Relaxed structures: Ba8Ca

Films of Ba8Ca with (100) faces were cut to different thicknesses. Each has the bulk's composition, and bare surfaces. Indices refer to the conventional cell of the ordered crystal (I4/mmm). On the cubic axes of the simpler crystal in which Ca and Ba aren't told apart, (100) is of the type {110}. The in-plane lattice was held at the bulk's, and all atoms relaxed.

Ba8Ca (I4/mmm), relaxed in PBEsol:
{"group": "I4/mmm", "cell": {"a": 12.764, "c": 6.239}, "sites": [["Ba", "8h", 0.1637, 0.1637, 0.5], ["Ba", "8i", 0, 0.3283, 0], ["Ca", "2a", 0, 0, 0]]}

Ba8Ca (I4/mmm), relaxed in r2SCAN+rVV10:
{"group": "I4/mmm", "cell": {"a": 13.018, "c": 6.56}, "sites": [["Ba", "8h", 0.1624, 0.1624, 0.5], ["Ba", "8i", 0, 0.3267, 0], ["Ca", "2a", 0, 0, 0]]}

The (100) surface of Ba8Ca (I4/mmm), 6.4 Å film, relaxed in r2SCAN:
9
Lattice="6.5737 0 0 0 13.2312 0 0 0 17.3829" pbc="T T F"
Ba 0 0 6.529
Ba 0 4.515 6.636
Ba 0 8.716 6.636
Ba 3.287 2.24 8.691
Ca 3.287 6.616 8.691
Ba 3.287 10.991 8.691
Ba 0 4.515 10.747
Ba 0 8.716 10.747
Ba 0 0 10.854

The (100) surface of Ba8Ca (I4/mmm), 6.4 Å film, relaxed in PBEsol:
9
Lattice="6.238 0 0 0 12.7653 0 0 0 17.3829" pbc="T T F"
Ba 0 0 6.56
Ba 0 4.315 6.657
Ba 0 8.45 6.657
Ba 3.119 2.138 8.691
Ca 3.119 6.383 8.691
Ba 3.119 10.627 8.691
Ba 0 4.315 10.726
Ba 0 8.45 10.726
Ba 0 0 10.823

The (100) surface of Ba8Ca (I4/mmm), 19.1 Å film, relaxed in r2SCAN:
27
Lattice="6.5737 0 0 0 13.2312 0 0 0 30.1455" pbc="T T F"
Ba 0 4.485 6.298
Ba 0 8.746 6.298
Ba 0 0 6.38
Ca 3.287 6.616 8.395
Ba 3.287 2.29 8.568
Ba 3.287 10.941 8.568
Ba 0 4.47 10.537
Ba 0 8.761 10.537
Ba 0 0 10.792
Ba 3.287 6.616 12.75
Ba 3.287 2.141 12.978
Ba 3.287 11.091 12.978
Ca 0 0 15.073
Ba 0 4.337 15.073
Ba 0 8.894 15.073
Ba 3.287 2.141 17.167
Ba 3.287 11.091 17.167
Ba 3.287 6.616 17.395
Ba 0 0 19.354
Ba 0 4.47 19.608
Ba 0 8.761 19.608
Ba 3.287 2.29 21.578
Ba 3.287 10.941 21.578
Ca 3.287 6.616 21.75
Ba 0 0 23.765
Ba 0 4.485 23.848
Ba 0 8.746 23.848

The (100) surface of Ba8Ca (I4/mmm), 19.1 Å film, relaxed in PBEsol:
27
Lattice="6.238 0 0 0 12.7653 0 0 0 30.1455" pbc="T T F"
Ba 0 0 6.556
Ba 0 4.306 6.588
Ba 0 8.46 6.588
Ca 3.119 6.383 8.692
Ba 3.119 2.175 8.752
Ba 3.119 10.59 8.752
Ba 0 4.289 10.73
Ba 0 8.477 10.73
Ba 0 0 10.864
Ba 3.119 6.383 12.879
Ba 3.119 2.082 13.024
Ba 3.119 10.684 13.024
Ca 0 0 15.073
Ba 0 4.201 15.073
Ba 0 8.564 15.073
Ba 3.119 2.082 17.121
Ba 3.119 10.684 17.121
Ba 3.119 6.383 17.267
Ba 0 0 19.282
Ba 0 4.289 19.416
Ba 0 8.477 19.416
Ba 3.119 2.175 21.394
Ba 3.119 10.59 21.394
Ca 3.119 6.383 21.454
Ba 0 0 23.59
Ba 0 4.306 23.558
Ba 0 8.46 23.558

The (100) surface of Ba8Ca (I4/mmm), 19.1 Å film, relaxed in r2SCAN+rVV10:
27
Lattice="6.5585 0 0 0 13.0202 0 0 0 30.1455" pbc="T T F"
Ba 0 4.406 6.391
Ba 0 8.614 6.391
Ba 0 0 6.481
Ca 3.279 6.51 8.475
Ba 3.279 2.254 8.658
Ba 3.279 10.766 8.658
Ba 0 4.392 10.595
Ba 0 8.628 10.595
Ba 0 0 10.854
Ba 3.279 6.51 12.773
Ba 3.279 2.11 13.004
Ba 3.279 10.911 13.004
Ca 0 0 15.073
Ba 0 4.266 15.073
Ba 0 8.754 15.073
Ba 3.279 2.11 17.141
Ba 3.279 10.911 17.141
Ba 3.279 6.51 17.373
Ba 0 0 19.291
Ba 0 4.392 19.551
Ba 0 8.628 19.551
Ba 3.279 2.254 21.488
Ba 3.279 10.766 21.488
Ca 3.279 6.51 21.67
Ba 0 0 23.664
Ba 0 4.406 23.754
Ba 0 8.614 23.754
